Relaxed structures: TiN

One point defect at a time was put into TiN: N vacancy; Ti vacancy; C interstitial. The perfect cell has 32 atoms. Its lattice was held, and the atoms relaxed.

A neutral C interstitial in TiN (Fm-3m), 32-atom cell, relaxed in PBE (Quantum ESPRESSO):
{"group": "R3m", "cell": {"a": 12.013, "c": 7.357}, "sites": [["C", "3a", 0, 0, 0.9869], ["N", "3a", 0, 0, 0.1726], ["N", "9b", 0.0819, 0.1639, 0.6563], ["N", "9b", 0.1674, 0.3347, 0.3297], ["N", "9b", 0.1842, 0.0921, 0.3418], ["N", "18c", 0.083, 0.4157, 0.662], ["Ti", "3a", 0, 0, 0.4621], ["Ti", "9b", 0.0914, 0.1828, 0.157], ["Ti", "9b", 0.164, 0.082, 0.8181], ["Ti", "9b", 0.1677, 0.3354, 0.831], ["Ti", "18c", 0.0032, 0.2531, 0.5008]]}
